LiSrZrNbO6 (F-43m)

This crystal was modelled from NaSrZrNbO6 (F-43m) by replacing Na by Li.

r2SCAN: meta-GGA DFT (VASP), gave the structure
PBE0@PBE: hybrid DFT (GPAW), at the r2SCAN geometry
PBEsol: plane-wave DFT (Quantum ESPRESSO), relaxed for itself
SevenNet-l3i5: machine-learned potential, relaxed for itself

Computing times, on virtual CPUs of a shared Intel Xeon server
Method | k-points | One run
r2SCAN (VASP) | 6×6×6 | not given
PBEsol (Quantum ESPRESSO) | 6×6×6 | 2.3 min on 1 CPU
LAK (VASP) | 6×6×6 | not given
PBE0@PBE (GPAW) | 3×3×3 | not given
SevenNet-l3i5 | n/a | under 1 s on 1 CPU
One run is the wall time to compute the 10-atom cell from scratch, at fixed geometry with those k-points, plus any analysis of its bands, orbitals and charges, which differs between methods.

A machine-learned potential finds that this structure, once disturbed, distorts and gains at least 63 meV per atom.

Property | r2SCAN | PBE0@PBE | PBEsol | SevenNet-l3i5
Band gap (eV) | 2.89 | 5.01 | 2.41 | n/a
Formation energy (eV/atom) | −3.145 | n/a | −2.927 | −2.768
Volume per atom (Å³) | 13.27 | n/a | 13.13 | 13.76
Harmonic-mean electron mass (m_e) | 0.511 | n/a | 0.473 | n/a
Highest TO phonon at Γ (cm⁻¹) | n/a | n/a | 900 | 875

In r2SCAN the gap is direct; the valence edge is mainly O p; the conduction edge is mainly Nb d and Zr d.

At 0 K, PBEsol finds it unstable, with imaginary vibration at the zone centre (down to 208i cm⁻¹).

The crystal is cubic, F-43m (No. 216), with a = 8.096 Å. Its sites are O 24f (0, 0, 0.244); Li 4c (1/4, 1/4, 1/4); Sr 4d (1/4, 1/4, 3/4); Zr 4b (0, 0, 1/2); Nb 4a (0, 0, 0). Zr has 6 O at 2.07 Å; Nb has 6 O at 1.98 Å.